Relaxed structures: Zr3PdZn2

In Zr3PdZn2, every Pd atom was replaced by Cu, Ag or Au. Each began in the structure of Zr3PdZn2, and the atoms and the lattice relaxed within its symmetry.

Zr3PdZn2 (P4/mmm), relaxed in r2SCAN (our DFT code):
{"group": "P4/mmm", "cell": {"a": 3.351, "c": 9.84}, "sites": [["Pd", "1d", 0.5, 0.5, 0.5], ["Zn", "2h", 0.5, 0.5, 0.1655], ["Zr", "1a", 0, 0, 0], ["Zr", "2g", 0, 0, 0.3323]]}

Zr3PdZn2 (P4/mmm), relaxed in LDA (SIESTA):
{"group": "P4/mmm", "cell": {"a": 3.283, "c": 9.627}, "sites": [["Pd", "1d", 0.5, 0.5, 0.5], ["Zn", "2h", 0.5, 0.5, 0.1643], ["Zr", "1a", 0, 0, 0], ["Zr", "2g", 0, 0, 0.3317]]}

Zr3CuZn2 (P4/mmm), relaxed in LDA (SIESTA):
{"group": "P4/mmm", "cell": {"a": 3.176, "c": 10.016}, "sites": [["Cu", "1d", 0.5, 0.5, 0.5], ["Zn", "2h", 0.5, 0.5, 0.1713], ["Zr", "1a", 0, 0, 0], ["Zr", "2g", 0, 0, 0.339]]}

Zr3AgZn2 (P4/mmm), relaxed in r2SCAN (our DFT code) (doubtful: it relaxed to a cell whose proportions differ from the given one's by over 8%):
{"group": "P4/mmm", "cell": {"a": 3.27, "c": 10.614}, "sites": [["Ag", "1d", 0.5, 0.5, 0.5], ["Zn", "2h", 0.5, 0.5, 0.1623], ["Zr", "1a", 0, 0, 0], ["Zr", "2g", 0, 0, 0.3211]]}

Zr3AgZn2 (P4/mmm), relaxed in LDA (SIESTA) (doubtful: it relaxed to a cell whose proportions differ from the given one's by over 8%):
{"group": "P4/mmm", "cell": {"a": 2.988, "c": 11.858}, "sites": [["Ag", "1d", 0.5, 0.5, 0.5], ["Zn", "2h", 0.5, 0.5, 0.1623], ["Zr", "1a", 0, 0, 0], ["Zr", "2g", 0, 0, 0.3226]]}

Zr3AuZn2 (P4/mmm), relaxed in r2SCAN (our DFT code):
{"group": "P4/mmm", "cell": {"a": 3.307, "c": 10.346}, "sites": [["Au", "1d", 0.5, 0.5, 0.5], ["Zn", "2h", 0.5, 0.5, 0.1615], ["Zr", "1a", 0, 0, 0], ["Zr", "2g", 0, 0, 0.324]]}

Zr3AuZn2 (P4/mmm), relaxed in LDA (SIESTA):
{"group": "P4/mmm", "cell": {"a": 3.237, "c": 10.136}, "sites": [["Au", "1d", 0.5, 0.5, 0.5], ["Zn", "2h", 0.5, 0.5, 0.1604], ["Zr", "1a", 0, 0, 0], ["Zr", "2g", 0, 0, 0.3232]]}
